Yb2AgAuIn4 (Amm2)

Yb2AgAuIn4 was modelled from YbAuIn2 (Cmcm) by replacing 50% of the Au by Ag in an ordered pattern. Relaxed with PBEsol (VASP) in place of PBEsol (our DFT code), this cell has proportions that differ by 2%, so its geometry is uncertain.

We optimised the atoms and lattice with plane-wave r2SCAN in our DFT code, keeping the symmetry. For comparison we relaxed it with the hybrid HSE06 (our DFT code) and PBEsol (our DFT code).

Computing times, on virtual CPUs of a shared AMD EPYC server
Method | k-points | One run
r2SCAN (our DFT code) | 9×9×5 | 3.6 min on 2 CPUs
PBEsol (our DFT code) | 9×9×5 | 3.7 min on 1 CPU
rMS-RPBEl (VASP) | 9×9×5 | not given
r2SCAN+SOC (our DFT code) | 9×9×5 | 2.4 min on 16 CPUs
HSE06 (our DFT code) | 7×7×4 | 3.9 min on 16 CPUs
One run is the wall time to compute the 8-atom cell from scratch, at fixed geometry with those k-points, plus any analysis of its bands, orbitals and charges, which differs between methods.

HSE06 tends to make a metal's bands too wide and its moments too large, so a GGA is often nearer to measurement. The density of states is a broadened average over interpolated bands, and can be 20% or more from the value at the Fermi level itself.

data_Yb2AgAuIn4
_symmetry_space_group_name_H-M 'Amm2'
_symmetry_Int_Tables_number 38
_cell_length_a 7.512
_cell_length_b 4.601
_cell_length_c 10.807
_cell_angle_alpha 90
_cell_angle_beta 90
_cell_angle_gamma 90
loop_
_atom_site_label
_atom_site_fract_x
_atom_site_fract_y
_atom_site_fract_z
In1 0.3003 0 0.3674
In2 0.2 0 0.6331
Yb1 0.5 0 0.0779
Yb2 0 0 0.9215
Ag1 0.5 0 0.7911
Au1 0 0 0.2085

Property | r2SCAN | HSE06 | PBEsol
Formation energy (eV/atom) | −0.526 | −0.478 | −0.467
Volume per atom (Å³) | 23.34 | 24.20 | 22.71
Bulk modulus (GPa) | 66 | n/a | 67
Density of states within 0.4 eV of E_F (states/eV per atom) | 3.38 | 0.27 | 3.43
Shear modulus (GPa) | 34 | n/a | 33

It has no band gap in r2SCAN. It has none in HSE06 either. In VASP, PBEsol gives a formation energy of −0.541 eV/atom (while in our DFT code it gives −0.467 eV/atom) and a density of states within 0.4 eV of E_F of 0.33 states/eV per atom (while in our DFT code it gives 3.43 states/eV per atom).

At 0 K, PBEsol finds no imaginary vibration at the zone centre. Its r2SCAN energy of mixing from YbAuIn2 and YbAgIn2 in the Cmcm structure is +3 meV/atom.